Orthorhombic Ba2MgAsSb from first principles

The starting structure is a calculated one from the Open Quantum Materials Database.

HSE06: hybrid DFT (our DFT code), gave the structure
r2SCAN: meta-GGA DFT (our DFT code), relaxed for itself
r2SCAN+rVV10+SOC: meta-GGA DFT (our DFT code), at the HSE06 geometry
HISS+SOC: hybrid DFT (our DFT code), at the HSE06 geometry

Computing times, on virtual CPUs of a shared AMD EPYC server
Method | k-points | One run
HSE06 (our DFT code) | 5×3×5 | 83 s on 4 CPUs
HSE06 (VASP) | 3×2×3 | not given
r2SCAN (our DFT code) | 5×3×5 | 93 s on 1 CPU
r2SCAN+rVV10+SOC (our DFT code) | 5×3×5 | 57 s on 4 CPUs
HISS+SOC (our DFT code) | 3×2×3 | 4.1 min on 4 CPUs
One run is the wall time to compute the 10-atom cell from scratch, at fixed geometry with those k-points, plus any analysis of its bands, orbitals and charges, which differs between methods. Semilocal runs correct the energies, forces and stresses of HSE06 (VASP) and HISS+SOC (our DFT code) for a coarse k-mesh, and a single run's time leaves them out.

HISS is a doubly range-separated hybrid on PBE, with exact exchange only at middle range.

Property | Method and value
Band gap (eV) | HSE06 gives 1.42, r2SCAN gives 1.18, r2SCAN+rVV10+SOC gives 1.06, HISS+SOC gives 1.49
Formation energy (eV/atom) | HSE06 gives −1.144, r2SCAN gives −1.198
Volume per atom (Å³) | HSE06 gives 35.33, r2SCAN gives 35.45
Harmonic-mean electron mass (m_e) | r2SCAN gives 0.390, HISS+SOC gives 0.373
Harmonic-mean hole mass (m_e) | r2SCAN gives 0.37, HISS+SOC gives 0.32

In HSE06 the gap is indirect; the valence edge is mainly As p and Sb p.

At 0 K, PBEsol in our DFT code finds no imaginary vibration at the zone centre.

The crystal is orthorhombic (Cmc21). Its primitive cell in POSCAR format:
Ba2MgAsSb
1.0
4.7837 0 0
0 0 8.0719
2.3918 -9.15 0
Mg As Sb Ba
2 2 2 4
Direct
0.4098 0.6405 0.1804
0.5902 0.1405 0.8196
0.4449 0.2989 0.1102
0.5551 0.7989 0.8898
0.1689 0.2241 0.6622
0.8311 0.7241 0.3378
0.0315 0.501 0.937
0.9685 0.001 0.063
0.1968 0.8044 0.6065
0.8032 0.3044 0.3935